Crystal record: Cu5SnPb (P4/mmm)

Cu5SnPb was derived from Cu5SnSi (P4/mmm) by replacing Si by Pb.

How was it computed?
VASP relaxed the cell in r2SCAN, with PBE PAW potentials (Cu, Sn_d, Pb_d), a 500 eV cutoff, Gaussian smearing of 0.1 eV. A copy was also relaxed with the machine-learned potential PET-OMat-S.

Computing times, on virtual CPUs of a shared Intel Xeon server
Method | k-points | One run
r2SCAN (VASP) | 9×9×6 | not given
r2SCAN (GPAW) | 9×9×6 | 4.1 min on 6 CPUs
rSCAN (VASP) | 9×9×6 | not given
TM (VASP) | 9×9×6 | not given
PET-OMat-S | n/a | under 1 s on 1 CPU
One run is the wall time to compute the 7-atom cell from scratch, at fixed geometry with those k-points, plus any analysis of its bands, orbitals and charges, which differs between methods.

The cell's proportions changed by 38% as it relaxed. The density of states is a broadened average over interpolated bands, and can be 20% or more from the value at the Fermi level itself.

What does the calculation predict?
Property | Method and value
Formation energy (eV/atom) | r2SCAN gives 0.186, PET-OMat-S gives 0.164
Volume per atom (Å³) | r2SCAN gives 16.09, PET-OMat-S gives 16.57
Bulk modulus (GPa) | PET-OMat-S gives 80
Density of states at E_F (states/eV per atom) | r2SCAN gives 0.30

It has no band gap in r2SCAN.

What is known of its stability?
At 0 K, PET-OMat-S finds no imaginary vibration in a supercell of 28 atoms. In r2SCAN it is unstable against its elements.

Where are the atoms?
The crystal is tetragonal (P4/mmm). Its primitive cell in extended XYZ format, in Å:
7
Lattice="2.6648 0 2.6648 2.6648 0 -2.6648 0 7.9309 0" pbc="T T T"
Pb 0 3.965 0
Cu 0 0 0
Cu 1.332 1.914 -1.332
Cu 1.332 6.017 -1.332
Cu 1.332 1.914 1.332
Cu 1.332 6.017 1.332
Sn 2.665 0 0